Relaxed structures: SiGe

One point defect at a time was put into SiGe: Si vacancy (site 4 of 5); Ge-on-Si antisite (site 5 of 5). The perfect cell has 30 atoms. Its lattice was held, and the atoms relaxed.

SiGe (Imm2), relaxed in PBEsol (GPAW):
{"group": "Imm2", "cell": {"a": 3.935, "b": 3.935, "c": 27.71}, "sites": [["Ge", "2a", 0, 0, 0.1996], ["Ge", "2a", 0, 0, 0.3996], ["Ge", "2b", 0, 0.5, 0.0515], ["Ge", "2b", 0, 0.5, 0.4517], ["Ge", "2b", 0, 0.5, 0.8475], ["Si", "2a", 0, 0, 0.0015], ["Si", "2a", 0, 0, 0.6018], ["Si", "2a", 0, 0, 0.7975], ["Si", "2b", 0, 0.5, 0.2498], ["Si", "2b", 0, 0.5, 0.6494]]}

A neutral Si vacancy (site 4 of 5) in SiGe (Imm2), 30-atom cell, relaxed in PBEsol (GPAW):
29
Lattice="0 3.9348 -3.9348 0 7.8696 3.9348 13.8548 1.9674 -1.9674" pbc="T T T"
Si 13.735 5.893 -5.865
Si 5.691 3.976 -3.951
Si 10.804 7.926 -4.04
Si 7.144 5.902 -3.935
Ge 12.209 5.902 -3.935
Si 10.804 3.878 -3.83
Ge 8.576 2.159 -2.027
Ge 4.273 3.935 -1.967
Ge 2.784 5.907 -1.96
Si 13.735 5.912 -2.005
Ge 4.259 7.872 -1.965
Si 9.704 7.865 -1.955
Ge 8.287 9.837 -1.967
Si 13.758 9.837 -1.967
Si 9.704 11.809 -1.979
Ge 8.576 5.711 -1.908
Ge 1.296 1.967 0
Si 5.691 3.894 0.016
Ge 1.302 5.9 0.002
Si 6.991 5.872 -0.049
Ge 12.363 5.856 -0.025
Si 5.672 7.87 0
Si 11.054 7.87 0
Ge 1.302 9.839 -0.002
Si 6.991 9.867 0.049
Ge 12.363 9.883 0.025
Ge 2.782 5.902 1.967
Ge 4.259 7.867 1.965
Ge 2.784 9.832 1.96

A neutral Ge-on-Si antisite (site 5 of 5) in SiGe (Imm2), 30-atom cell, relaxed in PBEsol (GPAW):
30
Lattice="0 3.9348 -3.9348 0 7.8696 3.9348 13.8548 1.9674 -1.9674" pbc="T T T"
Si 5.608 3.937 -3.933
Si 6.928 5.905 -3.938
Ge 12.451 5.872 -3.935
Ge 11.036 7.87 -3.935
Ge 2.786 1.969 -1.965
Ge 4.225 3.937 -1.965
Si 9.691 3.935 -1.998
Ge 2.785 5.902 -1.967
Ge 8.309 5.902 -1.967
Si 13.828 5.902 -1.967
Ge 4.225 7.867 -1.969
Ge 8.316 9.841 -1.962
Si 13.82 9.842 -1.962
Si 9.714 11.804 -1.967
Si 9.691 7.869 -1.937
Ge 1.343 1.964 0.003
Si 5.609 3.935 0
Ge 1.343 5.906 -0.003
Si 6.928 5.899 0.004
Ge 12.451 5.932 0
Si 5.608 7.867 -0.001
Si 11.034 7.874 0.006
Ge 1.348 9.837 0
Si 6.922 9.837 0
Ge 12.425 9.837 0
Si 11.034 11.8 -0.006
Ge 2.786 5.9 1.965
Ge 4.225 7.87 1.967
Ge 8.316 9.832 1.962
Si 13.82 9.832 1.962
